Relaxed structures: Pb2InVO6

Biaxial strain was applied to Pb2InVO6 in the (001) plane. Positive strain is tensile. Indices refer to the conventional cell of the ordered crystal (Pmm2). The atoms and the rest of the lattice relaxed, so that the only stress is the imposed one.

Pb2InVO6 (Pmm2), -1% biaxial strain in the (001) plane, relaxed in rev-vdW-DF2 (VASP):
{"group": "Pmm2", "cell": {"a": 3.747, "b": 7.536, "c": 5.179}, "sites": [["In", "1c", 0.5, 0, 0.3753], ["O", "1a", 0, 0, 0.5505], ["O", "1b", 0, 0.5, 0.4747], ["O", "1c", 0.5, 0, 0.9809], ["O", "1d", 0.5, 0.5, 0.081], ["O", "2h", 0.5, 0.2743, 0.5356], ["Pb", "2g", 0, 0.2383, 0.8421], ["V", "1d", 0.5, 0.5, 0.4018]]}

Pb2InVO6 (Pmm2), +1% biaxial strain in the (001) plane, relaxed in rev-vdW-DF2 (VASP):
{"group": "Pmm2", "cell": {"a": 3.823, "b": 7.688, "c": 5.021}, "sites": [["In", "1c", 0.5, 0, 0.3787], ["O", "1a", 0, 0, 0.5434], ["O", "1b", 0, 0.5, 0.4877], ["O", "1c", 0.5, 0, 0.9719], ["O", "1d", 0.5, 0.5, 0.0784], ["O", "2h", 0.5, 0.2751, 0.5333], ["Pb", "2g", 0, 0.2369, 0.8425], ["V", "1d", 0.5, 0.5, 0.408]]}

Pb2InVO6 (Pmm2), +2% biaxial strain in the (001) plane, relaxed in rev-vdW-DF2 (VASP):
{"group": "Pmm2", "cell": {"a": 3.861, "b": 7.764, "c": 4.93}, "sites": [["In", "1c", 0.5, 0, 0.3819], ["O", "1a", 0, 0, 0.5399], ["O", "1b", 0, 0.5, 0.4929], ["O", "1c", 0.5, 0, 0.9671], ["O", "1d", 0.5, 0.5, 0.0754], ["O", "2h", 0.5, 0.2759, 0.5322], ["Pb", "2g", 0, 0.2365, 0.8437], ["V", "1d", 0.5, 0.5, 0.4105]]}

Pb2InVO6 (Pmm2), +2% biaxial strain in the (001) plane, other dimensions held, relaxed in rev-vdW-DF2 (VASP):
{"group": "Pmm2", "cell": {"a": 3.861, "b": 7.764, "c": 5.104}, "sites": [["In", "1c", 0.5, 0, 0.3755], ["O", "1a", 0, 0, 0.5393], ["O", "1b", 0, 0.5, 0.4949], ["O", "1c", 0.5, 0, 0.9743], ["O", "1d", 0.5, 0.5, 0.0898], ["O", "2h", 0.5, 0.2751, 0.5327], ["Pb", "2g", 0, 0.2355, 0.8338], ["V", "1d", 0.5, 0.5, 0.4127]]}
